Relaxed structures: CsRbLa2O4

Biaxial strain was applied to CsRbLa2O4 in the (0001) plane. Positive strain is tensile. The atoms and the rest of the lattice relaxed, so that the only stress is the imposed one.

CsRbLa2O4 (P-6m2), relaxed in TM (VASP):
{"group": "P-6m2", "cell": {"a": 3.739, "c": 13.364}, "sites": [["Cs", "1e", "2/3", "1/3", 0], ["La", "2h", "1/3", "2/3", 0.2566], ["O", "2g", 0, 0, 0.1679], ["O", "2i", "2/3", "1/3", 0.3455], ["Rb", "1b", 0, 0, 0.5]]}

CsRbLa2O4 (P-6m2), relaxed in r2SCAN+D3(BJ) (our DFT code):
{"group": "P-6m2", "cell": {"a": 3.739, "c": 13.343}, "sites": [["Cs", "1e", "2/3", "1/3", 0], ["La", "2h", "1/3", "2/3", 0.2569], ["O", "2g", 0, 0, 0.1682], ["O", "2i", "2/3", "1/3", 0.346], ["Rb", "1b", 0, 0, 0.5]]}

CsRbLa2O4 (P-6m2), -1.5% biaxial strain in the (0001) plane, relaxed in r2SCAN (our DFT code):
{"group": "P-6m2", "cell": {"a": 3.695, "c": 13.547}, "sites": [["Cs", "1e", "2/3", "1/3", 0], ["La", "2h", "1/3", "2/3", 0.2568], ["O", "2g", 0, 0, 0.1675], ["O", "2i", "2/3", "1/3", 0.3463], ["Rb", "1b", 0, 0, 0.5]]}

CsRbLa2O4 (P-6m2), -1.5% biaxial strain in the (0001) plane, relaxed in PBEsol (our DFT code):
{"group": "P-6m2", "cell": {"a": 3.666, "c": 13.381}, "sites": [["Cs", "1e", "2/3", "1/3", 0], ["La", "2h", "1/3", "2/3", 0.2564], ["O", "2g", 0, 0, 0.167], ["O", "2i", "2/3", "1/3", 0.346], ["Rb", "1b", 0, 0, 0.5]]}

CsRbLa2O4 (P-6m2), -1.5% biaxial strain in the (0001) plane, relaxed in WC (GPAW):
{"group": "P-6m2", "cell": {"a": 3.671, "c": 13.392}, "sites": [["Cs", "1e", "2/3", "1/3", 0], ["La", "2h", "1/3", "2/3", 0.2563], ["O", "2g", 0, 0, 0.1668], ["O", "2i", "2/3", "1/3", 0.3461], ["Rb", "1b", 0, 0, 0.5]]}

CsRbLa2O4 (P-6m2), -1.5% biaxial strain in the (0001) plane, relaxed in TM (VASP):
{"group": "P-6m2", "cell": {"a": 3.683, "c": 13.492}, "sites": [["Cs", "1e", "2/3", "1/3", 0], ["La", "2h", "1/3", "2/3", 0.2566], ["O", "2g", 0, 0, 0.1668], ["O", "2i", "2/3", "1/3", 0.3466], ["Rb", "1b", 0, 0, 0.5]]}

CsRbLa2O4 (P-6m2), -1.5% biaxial strain in the (0001) plane, relaxed in r2SCAN+D3(BJ) (our DFT code):
{"group": "P-6m2", "cell": {"a": 3.683, "c": 13.467}, "sites": [["Cs", "1e", "2/3", "1/3", 0], ["La", "2h", "1/3", "2/3", 0.257], ["O", "2g", 0, 0, 0.1672], ["O", "2i", "2/3", "1/3", 0.347], ["Rb", "1b", 0, 0, 0.5]]}

CsRbLa2O4 (P-6m2), +1.5% biaxial strain in the (0001) plane, relaxed in r2SCAN (our DFT code):
{"group": "P-6m2", "cell": {"a": 3.807, "c": 13.31}, "sites": [["Cs", "1e", "2/3", "1/3", 0], ["La", "2h", "1/3", "2/3", 0.2568], ["O", "2g", 0, 0, 0.1695], ["O", "2i", "2/3", "1/3", 0.3443], ["Rb", "1b", 0, 0, 0.5]]}

CsRbLa2O4 (P-6m2), +1.5% biaxial strain in the (0001) plane, relaxed in PBEsol (our DFT code):
{"group": "P-6m2", "cell": {"a": 3.777, "c": 13.139}, "sites": [["Cs", "1e", "2/3", "1/3", 0], ["La", "2h", "1/3", "2/3", 0.2562], ["O", "2g", 0, 0, 0.169], ["O", "2i", "2/3", "1/3", 0.3437], ["Rb", "1b", 0, 0, 0.5]]}

CsRbLa2O4 (P-6m2), +1.5% biaxial strain in the (0001) plane, relaxed in TM (VASP):
{"group": "P-6m2", "cell": {"a": 3.796, "c": 13.237}, "sites": [["Cs", "1e", "2/3", "1/3", 0], ["La", "2h", "1/3", "2/3", 0.2565], ["O", "2g", 0, 0, 0.1689], ["O", "2i", "2/3", "1/3", 0.3445], ["Rb", "1b", 0, 0, 0.5]]}

CsRbLa2O4 (P-6m2), +1.5% biaxial strain in the (0001) plane, relaxed in r2SCAN+D3(BJ) (our DFT code):
{"group": "P-6m2", "cell": {"a": 3.795, "c": 13.22}, "sites": [["Cs", "1e", "2/3", "1/3", 0], ["La", "2h", "1/3", "2/3", 0.2569], ["O", "2g", 0, 0, 0.1691], ["O", "2i", "2/3", "1/3", 0.3449], ["Rb", "1b", 0, 0, 0.5]]}

CsRbLa2O4 (P-6m2), +3% biaxial strain in the (0001) plane, relaxed in r2SCAN (our DFT code):
{"group": "P-6m2", "cell": {"a": 3.864, "c": 13.194}, "sites": [["Cs", "1e", "2/3", "1/3", 0], ["La", "2h", "1/3", "2/3", 0.2567], ["O", "2g", 0, 0, 0.1704], ["O", "2i", "2/3", "1/3", 0.3433], ["Rb", "1b", 0, 0, 0.5]]}

CsRbLa2O4 (P-6m2), +3% biaxial strain in the (0001) plane, relaxed in PBEsol (our DFT code):
{"group": "P-6m2", "cell": {"a": 3.833, "c": 13.02}, "sites": [["Cs", "1e", "2/3", "1/3", 0], ["La", "2h", "1/3", "2/3", 0.2561], ["O", "2g", 0, 0, 0.1699], ["O", "2i", "2/3", "1/3", 0.3427], ["Rb", "1b", 0, 0, 0.5]]}

CsRbLa2O4 (P-6m2), +3% biaxial strain in the (0001) plane, relaxed in TM (VASP):
{"group": "P-6m2", "cell": {"a": 3.852, "c": 13.111}, "sites": [["Cs", "1e", "2/3", "1/3", 0], ["La", "2h", "1/3", "2/3", 0.2565], ["O", "2g", 0, 0, 0.1698], ["O", "2i", "2/3", "1/3", 0.3435], ["Rb", "1b", 0, 0, 0.5]]}

CsRbLa2O4 (P-6m2), +3% biaxial strain in the (0001) plane, relaxed in r2SCAN+D3(BJ) (our DFT code):
{"group": "P-6m2", "cell": {"a": 3.851, "c": 13.098}, "sites": [["Cs", "1e", "2/3", "1/3", 0], ["La", "2h", "1/3", "2/3", 0.2569], ["O", "2g", 0, 0, 0.17], ["O", "2i", "2/3", "1/3", 0.344], ["Rb", "1b", 0, 0, 0.5]]}

CsRbLa2O4 (P-6m2), +3% biaxial strain in the (0001) plane, other dimensions held, relaxed in r2SCAN (our DFT code):
{"group": "P-6m2", "cell": {"a": 3.864, "c": 13.428}, "sites": [["Cs", "1e", "2/3", "1/3", 0], ["La", "2h", "1/3", "2/3", 0.2565], ["O", "2g", 0, 0, 0.1708], ["O", "2i", "2/3", "1/3", 0.3424], ["Rb", "1b", 0, 0, 0.5]]}

CsRbLa2O4 (P-6m2), +3% biaxial strain in the (0001) plane, other dimensions held, relaxed in PBEsol (our DFT code):
{"group": "P-6m2", "cell": {"a": 3.833, "c": 13.258}, "sites": [["Cs", "1e", "2/3", "1/3", 0], ["La", "2h", "1/3", "2/3", 0.256], ["O", "2g", 0, 0, 0.1704], ["O", "2i", "2/3", "1/3", 0.3418], ["Rb", "1b", 0, 0, 0.5]]}

CsRbLa2O4 (P-6m2), +3% biaxial strain in the (0001) plane, other dimensions held, relaxed in TM (VASP):
{"group": "P-6m2", "cell": {"a": 3.852, "c": 13.364}, "sites": [["Cs", "1e", "2/3", "1/3", 0], ["La", "2h", "1/3", "2/3", 0.2563], ["O", "2g", 0, 0, 0.1702], ["O", "2i", "2/3", "1/3", 0.3426], ["Rb", "1b", 0, 0, 0.5]]}

CsRbLa2O4 (P-6m2), +3% biaxial strain in the (0001) plane, other dimensions held, relaxed in r2SCAN+D3(BJ) (our DFT code):
{"group": "P-6m2", "cell": {"a": 3.851, "c": 13.343}, "sites": [["Cs", "1e", "2/3", "1/3", 0], ["La", "2h", "1/3", "2/3", 0.2567], ["O", "2g", 0, 0, 0.1705], ["O", "2i", "2/3", "1/3", 0.3431], ["Rb", "1b", 0, 0, 0.5]]}
